Crystal record: Pr2Ru2Al2C (C2/m)

This crystal was built from La2Ru2Al2C (C2/m) by replacing La by Pr.

How was it computed?
Structure relaxed by PBEsol in our DFT code. Also run on that structure: the hybrid HSE03 (our DFT code).

Computing times, on virtual CPUs of a shared AMD EPYC server
Method | k-points | One run
PBEsol (our DFT code) | 10×10×7 | 97 s on 6 CPUs
r2SCAN (VASP) | 10×10×7 | not given
r2SCAN+SOC (VASP) | 10×10×7 | not given
HSE03 (our DFT code) | 8×8×6 | 29 min on 12 CPUs
PBEsol+DMFT (w2dynamics) | 10×10×10 | not given
One run is the wall time to compute the 7-atom cell from scratch, at fixed geometry with those k-points, plus any analysis of its bands, orbitals and charges, which differs between methods. DMFT's k-points and times are for primitive cells, which can have fewer atoms, and one run covers its bands and all the iterations of its loop.

The formation energy's elemental references include diamond-cubic C. PBEsol: Without U the 4f levels lie too near the Fermi level. HSE03: An open 4f shell can settle in one of several states, which need not be the lowest. HSE03 tends to make a metal's bands too wide and its moments too large, so a GGA is often nearer to measurement. HSE03 is the screened hybrid HSE with about the range that was first printed for it, which is shorter than HSE06's. The density of states is a broadened average over interpolated bands, and can be 20% or more from the value at the Fermi level itself. Bulk Pr2Ru2Al2C was computed with parallel spins. At its relaxed geometry under PBEsol, the lower of two antiparallel starts ends within 15 meV per magnetic atom, so the true order is left open.

What does the calculation predict?
Method | Formation energy (eV/atom) | Spin moment per atom (μB) | Volume per atom (Å³) | Density of states at E_F (states/eV per atom)
PBEsol | −0.396 | 0.61 | 18.40 | 2.20
HSE03 | n/a | 0.60 | n/a | 0.46

It has no band gap in PBEsol, and the states at the Fermi level are mainly Pr f. It has none in HSE03 either. The machine-learned potential PET-OMat-S disagrees on the volume per atom, giving 19.74 Å³. Dynamical mean-field theory (PBEsol+DMFT in w2dynamics; U = 4.7 eV and J = 0.62 eV on Ru d; no 4f states) describes the paramagnet at 600 K. Such results depend on U and J. The paramagnet is a Fermi liquid. It has a mass enhancement of 1.0 and no large unscreened d moment.

What is known of its stability?
At 0 K, the machine-learned potential PET-OMat-S finds no imaginary vibration in a supercell of 56 atoms.

Where are the atoms?
The crystal is monoclinic (C2/m). Its primitive cell in fractional coordinates:
a, b, c = 5.835, 5.835, 7.247 Å; α, β, γ = 126.09°, 126.09°, 42.33°
C 0 0 0
Al 0.1588 0.1588 0.6078
Al 0.8412 0.8412 0.3922
Ru 0.1973 0.1973 0.3041
Ru 0.8027 0.8027 0.6959
Pr 0.4439 0.4439 0.1711
Pr 0.5561 0.5561 0.8289